Relaxed structures: MoSTe

In a sheet of MoSTe, one Mo atom in 12 (8-fold site) was replaced by Sb, W or Re. All runs used one cell of 36 atoms, in which the atoms and the in-plane lattice relaxed.

A sheet of MoSTe, relaxed in r2SCAN:
36
Lattice="5.8012 10.1067 0 -11.6023 0 0 0 0 16.734" pbc="T T F"
Te -10.882 0 6.531
Te -5.081 0 6.531
Te -5.081 3.369 6.531
Te 0.72 3.369 6.531
Te -5.081 6.738 6.531
Te 0.72 6.738 6.531
S -8.005 1.684 6.845
S -2.204 1.684 6.845
S -8.005 5.053 6.845
S -2.204 5.053 6.845
S -2.204 8.422 6.845
S 3.597 8.422 6.845
Mo -8.871 0 8.367
Mo -3.07 0 8.367
Mo -6.153 1.684 8.367
Mo -0.352 1.684 8.367
Mo -8.871 3.369 8.367
Mo -3.07 3.369 8.367
Mo -6.153 5.053 8.367
Mo -0.352 5.053 8.367
Mo -3.07 6.738 8.367
Mo 2.731 6.738 8.367
Mo -6.153 8.422 8.367
Mo -0.352 8.422 8.367
S -8.005 1.684 9.889
S -2.204 1.684 9.889
S -8.005 5.053 9.889
S -2.204 5.053 9.889
S -2.204 8.422 9.889
S 3.597 8.422 9.889
Te -10.882 0 10.203
Te -5.081 0 10.203
Te -5.081 3.369 10.203
Te 0.72 3.369 10.203
Te -5.081 6.738 10.203
Te 0.72 6.738 10.203

A sheet of MoSTe, relaxed in PBEsol:
36
Lattice="5.6963 9.9534 0 -11.3927 0 0 0 0 16.734" pbc="T T F"
Te -10.686 0 6.517
Te -4.989 0 6.517
Te -4.989 3.318 6.517
Te 0.707 3.318 6.517
Te -4.989 6.636 6.517
Te 0.707 6.636 6.517
S -7.861 1.659 6.84
S -2.165 1.659 6.84
S -7.861 4.977 6.84
S -2.165 4.977 6.84
S -2.165 8.294 6.84
S 3.532 8.294 6.84
Mo -8.717 0 8.367
Mo -3.021 0 8.367
Mo -6.033 1.659 8.367
Mo -0.337 1.659 8.367
Mo -8.717 3.318 8.367
Mo -3.021 3.318 8.367
Mo -6.033 4.977 8.367
Mo -0.337 4.977 8.367
Mo -3.021 6.636 8.367
Mo 2.676 6.636 8.367
Mo -6.033 8.294 8.367
Mo -0.337 8.294 8.367
S -7.861 1.659 9.894
S -2.165 1.659 9.894
S -7.861 4.977 9.894
S -2.165 4.977 9.894
S -2.165 8.294 9.894
S 3.532 8.294 9.894
Te -10.686 0 10.217
Te -4.989 0 10.217
Te -4.989 3.318 10.217
Te 0.707 3.318 10.217
Te -4.989 6.636 10.217
Te 0.707 6.636 10.217

A sheet of MoSTe, relaxed in r2SCAN+rVV10:
36
Lattice="5.7706 10.0602 0 -11.5412 0 0 0 0 16.734" pbc="T T F"
Te -10.825 0 6.526
Te -5.054 0 6.526
Te -5.054 3.353 6.526
Te 0.716 3.353 6.526
Te -5.054 6.707 6.526
Te 0.716 6.707 6.526
S -7.963 1.677 6.842
S -2.192 1.677 6.842
S -7.963 5.03 6.842
S -2.192 5.03 6.842
S -2.192 8.383 6.842
S 3.578 8.383 6.842
Mo -8.827 0 8.367
Mo -3.057 0 8.367
Mo -6.117 1.677 8.367
Mo -0.346 1.677 8.367
Mo -8.827 3.353 8.367
Mo -3.057 3.353 8.367
Mo -6.117 5.03 8.367
Mo -0.346 5.03 8.367
Mo -3.057 6.707 8.367
Mo 2.714 6.707 8.367
Mo -6.117 8.383 8.367
Mo -0.346 8.383 8.367
S -7.963 1.677 9.892
S -2.192 1.677 9.892
S -7.963 5.03 9.892
S -2.192 5.03 9.892
S -2.192 8.383 9.892
S 3.578 8.383 9.892
Te -10.825 0 10.208
Te -5.054 0 10.208
Te -5.054 3.353 10.208
Te 0.716 3.353 10.208
Te -5.054 6.707 10.208
Te 0.716 6.707 10.208

A sheet of MoSTe, relaxed in HISS:
36
Lattice="5.7109 9.9543 0 -11.4218 0 0 0 0 16.734" pbc="T T F"
Te -10.715 0 6.544
Te -5.004 0 6.544
Te -5.004 3.318 6.544
Te 0.707 3.318 6.544
Te -5.004 6.636 6.544
Te 0.707 6.636 6.544
S -7.879 1.659 6.86
S -2.168 1.659 6.86
S -7.879 4.977 6.86
S -2.168 4.977 6.86
S -2.168 8.295 6.86
S 3.543 8.295 6.86
Mo -8.739 0 8.367
Mo -3.028 0 8.367
Mo -6.049 1.659 8.367
Mo -0.339 1.659 8.367
Mo -8.739 3.318 8.367
Mo -3.028 3.318 8.367
Mo -6.049 4.977 8.367
Mo -0.339 4.977 8.367
Mo -3.028 6.636 8.367
Mo 2.683 6.636 8.367
Mo -6.049 8.295 8.367
Mo -0.339 8.295 8.367
S -7.879 1.659 9.874
S -2.168 1.659 9.874
S -7.879 4.977 9.874
S -2.168 4.977 9.874
S -2.168 8.295 9.874
S 3.543 8.295 9.874
Te -10.715 0 10.19
Te -5.004 0 10.19
Te -5.004 3.318 10.19
Te 0.707 3.318 10.19
Te -5.004 6.636 10.19
Te 0.707 6.636 10.19

Sb substituting for Mo (8-fold site) in a sheet of MoSTe, 1 in 12, spin-polarized, relaxed in r2SCAN:
36
Lattice="5.9118 10.2478 0 -11.8235 0 0 0 0 16.734" pbc="T T F"
Te 0.66 3.434 6.529
Te -5.15 6.841 6.514
Te 0.762 6.823 6.514
Te -5.252 10.23 6.529
Te -5.032 3.564 6.552
Te 0.88 10.1 6.552
S -8.395 1.708 6.831
S -2.182 5.211 6.838
S 3.729 8.453 6.838
S -2.26 1.708 6.879
S -8.161 5.111 6.858
S -2.249 8.553 6.858
Sb -6.371 1.708 8.367
Mo -0.387 1.708 8.367
Mo -9.17 3.471 8.367
Mo -3.012 3.529 8.367
Mo -6.293 5.226 8.367
Mo -0.338 5.17 8.367
Mo 2.797 6.813 8.367
Mo -3.115 6.851 8.367
Mo -0.381 8.438 8.367
Mo -6.249 8.494 8.367
Mo 2.9 10.135 8.367
Mo -3.258 10.193 8.367
S -8.395 1.708 9.903
S -2.26 1.708 9.855
S -8.161 5.111 9.876
S -2.182 5.211 9.896
S 3.729 8.453 9.896
S -2.249 8.553 9.876
Te 0.66 3.434 10.205
Te -5.032 3.564 10.182
Te -5.15 6.841 10.22
Te 0.762 6.823 10.22
Te 0.88 10.1 10.182
Te -5.252 10.23 10.205

Sb substituting for Mo (8-fold site) in a sheet of MoSTe, 1 in 12, spin-polarized, relaxed in PBEsol:
36
Lattice="5.8241 9.9483 0 -11.6483 0 0 0 0 16.734" pbc="T T F"
Te 0.659 3.344 6.498
Te -4.936 3.399 6.523
Te -5.064 6.581 6.5
Te 0.76 6.684 6.5
Te -5.165 9.92 6.498
Te 0.888 9.865 6.523
S -8.351 1.658 6.752
S -8.043 4.958 6.848
S -2.135 5.044 6.825
S 3.689 8.22 6.825
S -2.219 8.307 6.848
S -2.178 1.658 6.866
Sb -6.471 1.658 8.367
Mo -0.338 1.658 8.367
Mo -9.063 3.398 8.367
Mo -2.951 3.399 8.367
Mo -6.205 5.003 8.367
Mo -0.313 5.033 8.367
Mo -3.065 6.628 8.367
Mo 2.759 6.636 8.367
Mo -6.137 8.232 8.367
Mo -0.381 8.262 8.367
Mo -3.239 9.866 8.367
Mo 2.873 9.865 8.367
S -2.178 1.658 9.868
S -8.043 4.958 9.886
S -2.135 5.044 9.909
S 3.689 8.22 9.909
S -2.219 8.307 9.886
S -8.351 1.658 9.982
Te 0.659 3.344 10.236
Te -4.936 3.399 10.211
Te -5.064 6.581 10.234
Te 0.76 6.684 10.234
Te -5.165 9.92 10.236
Te 0.888 9.865 10.211

Sb substituting for Mo (8-fold site) in a sheet of MoSTe, 1 in 12, spin-polarized, relaxed in r2SCAN+rVV10:
36
Lattice="5.8803 10.1954 0 -11.7607 0 0 0 0 16.734" pbc="T T F"
Te 0.657 3.417 6.524
Te -5.123 6.803 6.51
Te 0.758 6.791 6.51
Te -5.223 10.177 6.524
Te -5.007 3.542 6.55
Te 0.874 10.052 6.55
S -8.351 1.699 6.827
S -2.17 5.184 6.833
S 3.71 8.41 6.833
S -2.246 1.699 6.875
S -8.118 5.086 6.853
S -2.238 8.508 6.853
Sb -6.34 1.699 8.367
Mo -0.38 1.699 8.367
Mo -9.123 3.456 8.367
Mo -2.995 3.511 8.367
Mo -0.332 5.145 8.367
Mo -6.259 5.198 8.367
Mo -3.102 6.814 8.367
Mo 2.778 6.78 8.367
Mo -6.213 8.449 8.367
Mo -0.379 8.396 8.367
Mo -3.243 10.138 8.367
Mo 2.885 10.083 8.367
S -8.351 1.699 9.907
S -2.246 1.699 9.859
S -8.118 5.086 9.881
S -2.17 5.184 9.901
S 3.71 8.41 9.901
S -2.238 8.508 9.881
Te 0.657 3.417 10.21
Te -5.007 3.542 10.184
Te -5.123 6.803 10.224
Te 0.758 6.791 10.224
Te 0.874 10.052 10.184
Te -5.223 10.177 10.21

W substituting for Mo (8-fold site) in a sheet of MoSTe, 1 in 12, relaxed in r2SCAN:
36
Lattice="5.8006 10.1123 0 -11.6013 0 0 0 0 16.734" pbc="T T F"
Te -10.879 0 6.531
Te -5.079 3.374 6.531
Te 0.722 3.371 6.531
Te -5.082 6.742 6.531
Te 0.718 6.741 6.531
Te 0.721 10.109 6.531
S -8.001 1.685 6.845
S -2.201 1.685 6.845
S -8.006 5.06 6.845
S -2.204 5.054 6.845
S -2.205 8.423 6.845
S 3.597 8.429 6.845
Mo -3.067 0.001 8.367
W -6.157 1.685 8.367
Mo -0.348 1.685 8.367
Mo -8.87 3.375 8.367
Mo -3.067 3.37 8.367
Mo -6.156 5.06 8.367
Mo -0.352 5.055 8.367
Mo -3.071 6.738 8.367
Mo 2.73 6.745 8.367
Mo -6.153 8.428 8.367
Mo -0.355 8.423 8.367
Mo -3.069 10.108 8.367
S -8.001 1.685 9.889
S -2.201 1.685 9.889
S -8.006 5.06 9.889
S -2.204 5.054 9.889
S -2.205 8.423 9.889
S 3.597 8.429 9.889
Te -10.879 0 10.203
Te -5.079 3.374 10.203
Te 0.722 3.371 10.203
Te -5.082 6.742 10.203
Te 0.718 6.741 10.203
Te 0.721 10.109 10.203

W substituting for Mo (8-fold site) in a sheet of MoSTe, 1 in 12, relaxed in PBEsol:
36
Lattice="5.6967 9.9593 0 -11.3934 0 0 0 0 16.734" pbc="T T F"
Te -10.686 0 6.517
Te -4.987 3.326 6.515
Te 0.708 3.32 6.517
Te -4.991 6.641 6.519
Te 0.705 6.638 6.519
Te 0.71 9.953 6.515
S -7.862 1.66 6.839
S -2.163 1.66 6.841
S -7.863 4.982 6.84
S -2.165 4.978 6.84
S -2.166 8.297 6.84
S 3.532 8.301 6.84
Mo -3.019 0 8.367
W -6.037 1.66 8.367
Mo -0.335 1.66 8.367
Mo -8.719 3.324 8.367
Mo -3.019 3.319 8.367
Mo -6.037 4.982 8.367
Mo -0.338 4.978 8.367
Mo -3.021 6.637 8.367
Mo 2.676 6.642 8.367
Mo -6.035 8.301 8.367
Mo -0.34 8.297 8.367
Mo -3.022 9.955 8.367
S -7.862 1.66 9.895
S -2.163 1.66 9.893
S -7.863 4.982 9.894
S -2.165 4.978 9.894
S -2.166 8.297 9.894
S 3.532 8.301 9.894
Te -10.686 0 10.217
Te -4.987 3.326 10.219
Te 0.708 3.32 10.217
Te -4.991 6.641 10.215
Te 0.705 6.638 10.215
Te 0.71 9.953 10.219

W substituting for Mo (8-fold site) in a sheet of MoSTe, 1 in 12, relaxed in r2SCAN+rVV10:
36
Lattice="5.77 10.0654 0 -11.5399 0 0 0 0 16.734" pbc="T T F"
Te -10.822 0 6.526
Te -5.053 3.359 6.526
Te 0.718 3.355 6.526
Te -5.056 6.711 6.527
Te 0.714 6.709 6.527
Te 0.717 10.062 6.526
S -7.959 1.678 6.841
S -2.19 1.678 6.842
S -7.964 5.036 6.841
S -2.192 5.031 6.841
S -2.194 8.384 6.841
S 3.578 8.39 6.841
Mo -3.054 0.001 8.367
W -6.12 1.678 8.367
Mo -0.343 1.678 8.367
Mo -8.826 3.36 8.367
Mo -3.054 3.354 8.367
Mo -6.12 5.036 8.367
Mo -0.347 5.031 8.367
Mo -3.057 6.707 8.367
Mo 2.713 6.713 8.367
Mo -6.116 8.389 8.367
Mo -0.35 8.384 8.367
Mo -3.056 10.061 8.367
S -7.959 1.678 9.893
S -2.19 1.678 9.892
S -7.964 5.036 9.893
S -2.192 5.031 9.893
S -2.194 8.384 9.893
S 3.578 8.39 9.893
Te -10.822 0 10.208
Te -5.053 3.359 10.208
Te 0.718 3.355 10.208
Te -5.056 6.711 10.207
Te 0.714 6.709 10.207
Te 0.717 10.062 10.208

W substituting for Mo (8-fold site) in a sheet of MoSTe, 1 in 12, relaxed in HISS:
36
Lattice="5.7118 9.9624 0 -11.4237 0 0 0 0 16.734" pbc="T T F"
Te -10.716 0 6.544
Te -5.001 3.328 6.542
Te 0.708 3.321 6.544
Te -5.007 6.643 6.546
Te 0.705 6.64 6.546
Te 0.711 9.955 6.542
S -7.881 1.66 6.859
S -2.166 1.66 6.861
S -7.882 4.985 6.86
S -2.168 4.98 6.86
S -2.17 8.298 6.86
S 3.544 8.303 6.86
Mo -3.025 0 8.367
W -6.054 1.66 8.367
Mo -0.336 1.66 8.367
Mo -8.742 3.326 8.367
Mo -3.025 3.321 8.367
Mo -6.055 4.986 8.367
Mo -0.339 4.979 8.367
Mo -3.029 6.639 8.367
Mo 2.683 6.644 8.367
Mo -6.051 8.304 8.367
Mo -0.343 8.297 8.367
Mo -3.03 9.957 8.367
S -7.881 1.66 9.876
S -2.166 1.66 9.873
S -7.882 4.985 9.874
S -2.168 4.98 9.874
S -2.17 8.298 9.874
S 3.544 8.303 9.874
Te -10.716 0 10.19
Te -5.001 3.328 10.192
Te 0.708 3.321 10.19
Te -5.007 6.643 10.188
Te 0.705 6.64 10.188
Te 0.711 9.955 10.192

Re substituting for Mo (8-fold site) in a sheet of MoSTe, 1 in 12, relaxed in r2SCAN:
36
Lattice="5.8332 10.0875 0 -11.6663 0 0 0 0 16.734" pbc="T T F"
Te 0.723 3.371 6.531
Te -5.107 6.71 6.538
Te 0.726 6.74 6.538
Te -5.11 10.079 6.531
Te -5.102 0.04 6.59
Te -5.102 3.322 6.59
S -8.092 1.681 6.834
S -2.185 1.681 6.837
S -8.057 5.047 6.845
S -2.203 5.057 6.825
S -2.223 8.403 6.845
S 3.63 8.393 6.825
Mo -8.931 0.002 8.367
Re -6.314 1.681 8.367
Mo -0.34 1.681 8.367
Mo -8.931 3.361 8.367
Mo -3.007 3.377 8.367
Mo -6.206 5.038 8.367
Mo -0.368 5.054 8.367
Mo -3.077 6.714 8.367
Mo 2.757 6.736 8.367
Mo -6.201 8.396 8.367
Mo -0.372 8.412 8.367
Mo 2.826 10.073 8.367
S -8.092 1.681 9.9
S -2.185 1.681 9.897
S -8.057 5.047 9.889
S -2.203 5.057 9.909
S -2.223 8.403 9.889
S 3.63 8.393 9.909
Te -5.102 0.04 10.144
Te -5.102 3.322 10.144
Te 0.723 3.371 10.203
Te -5.107 6.71 10.196
Te 0.726 6.74 10.196
Te -5.11 10.079 10.203

Re substituting for Mo (8-fold site) in a sheet of MoSTe, 1 in 12, relaxed in PBEsol:
36
Lattice="5.7211 9.9254 0 -11.4422 0 0 0 0 16.734" pbc="T T F"
Te 0.713 3.314 6.515
Te -5.011 6.609 6.524
Te 0.71 6.625 6.524
Te -5.008 9.919 6.515
Te -5.004 0.033 6.567
Te -5.004 3.276 6.567
S -7.934 1.654 6.82
S -2.144 1.654 6.832
S -7.901 4.969 6.839
S -2.168 4.971 6.815
S -2.18 8.265 6.839
S 3.553 8.263 6.815
Mo -8.756 0.003 8.367
Re -6.178 1.654 8.367
Mo -0.324 1.654 8.367
Mo -8.756 3.305 8.367
Mo -2.966 3.32 8.367
Mo -6.076 4.96 8.367
Mo -0.362 4.966 8.367
Mo -3.023 6.603 8.367
Mo 2.698 6.631 8.367
Mo -6.083 8.268 8.367
Mo -0.355 8.274 8.367
Mo 2.756 9.913 8.367
S -7.934 1.654 9.914
S -2.144 1.654 9.902
S -7.901 4.969 9.895
S -2.168 4.971 9.919
S -2.18 8.265 9.895
S 3.553 8.263 9.919
Te -5.004 0.033 10.167
Te -5.004 3.276 10.167
Te 0.713 3.314 10.219
Te -5.011 6.609 10.21
Te 0.71 6.625 10.21
Te -5.008 9.919 10.219

Re substituting for Mo (8-fold site) in a sheet of MoSTe, 1 in 12, relaxed in r2SCAN+rVV10:
36
Lattice="5.8008 10.0376 0 -11.6017 0 0 0 0 16.734" pbc="T T F"
Te 0.72 3.354 6.527
Te -5.079 6.678 6.533
Te 0.721 6.705 6.533
Te -5.081 10.029 6.527
Te -5.074 0.038 6.583
Te -5.074 3.307 6.583
S -8.044 1.673 6.828
S -2.175 1.673 6.834
S -8.011 5.022 6.841
S -2.193 5.031 6.821
S -2.21 8.361 6.841
S 3.607 8.353 6.821
Mo -8.88 0.002 8.367
Re -6.274 1.673 8.367
Mo -0.336 1.673 8.367
Mo -8.88 3.343 8.367
Mo -2.997 3.36 8.367
Mo -6.167 5.014 8.367
Mo -0.365 5.028 8.367
Mo -3.062 6.681 8.367
Mo 2.739 6.702 8.367
Mo -6.166 8.355 8.367
Mo -0.366 8.369 8.367
Mo 2.804 10.024 8.367
S -8.044 1.673 9.906
S -2.175 1.673 9.9
S -8.011 5.022 9.893
S -2.193 5.031 9.913
S -2.21 8.361 9.893
S 3.607 8.353 9.913
Te -5.074 0.038 10.151
Te -5.074 3.307 10.151
Te 0.72 3.354 10.207
Te -5.079 6.678 10.201
Te 0.721 6.705 10.201
Te -5.081 10.029 10.207
